Crystal record: K2Au4AsP (Pc)

K2Au4AsP was modelled from KAu2P (I-42d) by making a 2 + 2 superlattice of P and As (110) planes.

VASP relaxed the cell in r2SCAN, with PBE PAW potentials (P, K_sv, As, Au), a 450 eV cutoff, Gaussian smearing of 0.02 eV. That geometry also served for the hybrid HSE03 (VASP). A copy was also relaxed with PBEsol (VASP) and the machine-learned potential PET-OMat-S.

Computing times, on virtual CPUs of a shared Intel Xeon server
Method | k-points | One run
r2SCAN (VASP) | 4×4×4 | not given
r2SCAN (GPAW) | 4×4×4 | 23 min on 8 CPUs
PBEsol (VASP) | 4×4×4 | not given
TASK (VASP) | 4×4×4 | not given
HSE06 (VASP) | 2×2×2 | not given
HSE03 (VASP) | 2×2×2 | not given
PET-OMat-S | n/a | under 1 s on 1 CPU
One run is the wall time to compute the 16-atom cell from scratch, at fixed geometry with those k-points, plus any analysis of its bands, orbitals and charges, which differs between methods. Semilocal runs correct the energies, forces and stresses of HSE06 (VASP) for a coarse k-mesh, and a single run's time leaves them out.

The formation energy's elemental references include orthorhombic P. HSE03 is the screened hybrid HSE with about the range that was first printed for it, which is shorter than HSE06's.

Band gap (eV): r2SCAN gives 0.75, HSE03 gives 1.04, PBEsol gives 0.23
Formation energy (eV/atom): r2SCAN gives −0.387, PBEsol gives −0.271, PET-OMat-S gives −0.375
Volume per atom (Å³): r2SCAN gives 31.22, PBEsol gives 30.53, PET-OMat-S gives 33.20
Bulk modulus (GPa): PET-OMat-S gives 24
Harmonic-mean electron mass (m_e): r2SCAN gives 0.291
Harmonic-mean hole mass (m_e): r2SCAN gives 0.28

In r2SCAN the gap is indirect; the valence edge is mainly Au d and Au s. TASK in the program VASP disagrees on the band gap, giving 1.33 eV.

At 0 K, PET-OMat-S finds no imaginary vibration in a supercell of 64 atoms. The hybrid HSE06 in the program VASP relaxes the crystal into a higher symmetry, or very nearly so.

Monoclinic, Pc (No. 7), with a = 8.128 Å, b = 8.097 Å, c = 8.529 Å, β = 117.1°
As 2a (0.999, 0.357, 0.001)
P 2a (0.502, 0.119, 0.499)
K 2a (0.500, 0.628, 0.496), 2a (0.996, 0.123, 0.502)
Au 2a (0.733, 0.741, 0.234), 2a (0.243, 0.232, 0.267), 2a (0.015, 0.514, 0.251), 2a (0.513, 0.013, 0.248)